Relaxed structures: PtPdSi

Shear strain was applied to PtPdSi between [1-100] and [0001]. The strain is the decrease of the right angle between them, in hundredths of a radian. Only the atoms relaxed in the strained cells.

PtPdSi (P3m1), +1.5% shear strain between [1-100] and [0001], relaxed in PBE:
{"group": "Cm", "cell": {"a": 6.888, "b": 3.977, "c": 6.816, "beta": 90.86}, "sites": [["Pd", "2a", 0.1672, 0.5, 0.962], ["Pd", "2a", 0.4995, 0.5, 0.203], ["Pt", "2a", 0.1672, 0.5, 0.4548], ["Pt", "2a", 0.3327, 0, 0.7077], ["Si", "2a", 0.0003, 0, 0.8309], ["Si", "2a", 0.3332, 0, 0.3416]]}

PtPdSi (P3m1), +3% shear strain between [1-100] and [0001], relaxed in PBE:
{"group": "Cm", "cell": {"a": 6.888, "b": 3.977, "c": 6.817, "beta": 91.72}, "sites": [["Pd", "2a", 0.1675, 0.5, 0.962], ["Pd", "2a", 0.4992, 0.5, 0.203], ["Pt", "2a", 0.1679, 0.5, 0.4547], ["Pt", "2a", 0.3319, 0, 0.7079], ["Si", "2a", 0.0003, 0, 0.8308], ["Si", "2a", 0.3332, 0, 0.3417]]}

PtPdSi (P3m1), +4.5% shear strain between [1-100] and [0001], relaxed in PBE:
{"group": "Cm", "cell": {"a": 6.889, "b": 3.977, "c": 6.818, "beta": 92.58}, "sites": [["Pd", "2a", 0.1677, 0.5, 0.962], ["Pd", "2a", 0.4991, 0.5, 0.203], ["Pt", "2a", 0.1688, 0.5, 0.4544], ["Pt", "2a", 0.3308, 0, 0.708], ["Si", "2a", 0.0001, 0, 0.8308], ["Si", "2a", 0.3335, 0, 0.3417]]}
